Relaxed structures: MnRu2Sb

In MnRu2Sb, a fraction x of the Sb atoms was replaced by As. Every composition used one cell of 16 atoms with 4 of these sites, and the atoms and the lattice relaxed.

Mn2Ru4SbAs (P4/mmm), spin-polarized, relaxed in PBEsol (VASP):
{"group": "P4/mmm", "cell": {"a": 4.269, "c": 6.113}, "sites": [["As", "1b", 0, 0, 0.5], ["Mn", "1a", 0, 0, 0], ["Mn", "1d", 0.5, 0.5, 0.5], ["Ru", "4i", 0, 0.5, 0.2631], ["Sb", "1c", 0.5, 0.5, 0]]}

MnRu2As (Fm-3m), spin-polarized, relaxed in PBEsol (VASP):
{"group": "Fm-3m", "cell": {"a": 5.961}, "sites": [["As", "4b", 0, 0, 0.5], ["Mn", "4a", 0, 0, 0], ["Ru", "8c", 0.25, 0.25, 0.25]]}
